TaNb2VC2 (Cm)

The starting structure is that of Nb2C (P-3m1), with 1/4 of the Nb replaced by Ta and 1/4 of the Nb replaced by V in one ordered arrangement.

The geometry is from r2SCAN (VASP, 520 eV cutoff) under symmetry constraints. Single-point runs followed with PBEsol (GPAW). Values from PBE (VASP) and the machine-learned potential MACE-MPA-0 follow a separate relaxation.

Computing times, on virtual CPUs of a shared server
Method | k-points | One run
r2SCAN (VASP) | 12×8×12 | not given
r2SCAN (GPAW) | 12×8×12 | 8.1 min on 8 CPUs
PBE (VASP) | 12×8×12 | not given
PBEsol (GPAW) | 12×8×12 | 4.4 min on 8 CPUs
SCAN (VASP) | 12×8×12 | not given
MACE-MPA-0 | n/a | under 1 s on 1 CPU
One run is the wall time to compute the 6-atom cell from scratch, at fixed geometry with those k-points, plus any analysis of its bands, orbitals and charges, which differs between methods.

The density of states is a broadened average over interpolated bands, and can be 20% or more from the value at the Fermi level itself. The formation energy's elemental references include diamond-cubic C.

The crystal is monoclinic (Cm). Its primitive cell in extended XYZ format, in Å:
6
Lattice="0 -3.0859 0 -2.4476 0 4.6876 -5.5184 1.5429 0.0156" pbc="T T T"
C -0.051 0 0.004
C -1.254 -1.543 2.294
V -1.418 -1.543 0.24
Nb -5.257 -1.543 2.152
Nb -6.423 0 4.501
Ta -2.754 0 2.559

Formation energy (eV/atom): r2SCAN gives −0.603, PBE gives −0.533, MACE-MPA-0 gives −0.521
Volume per atom (Å³): r2SCAN gives 13.28, PBE gives 13.37, MACE-MPA-0 gives 13.29
Bulk modulus (GPa): MACE-MPA-0 gives 230
Density of states at E_F (states/eV per atom): r2SCAN gives 0.31, PBE gives 0.38, PBEsol gives 0.39

It has no band gap in r2SCAN, and the states at the Fermi level are mainly V d and Nb d.

At 0 K, MACE-MPA-0 finds no imaginary vibration in a supercell of 24 atoms.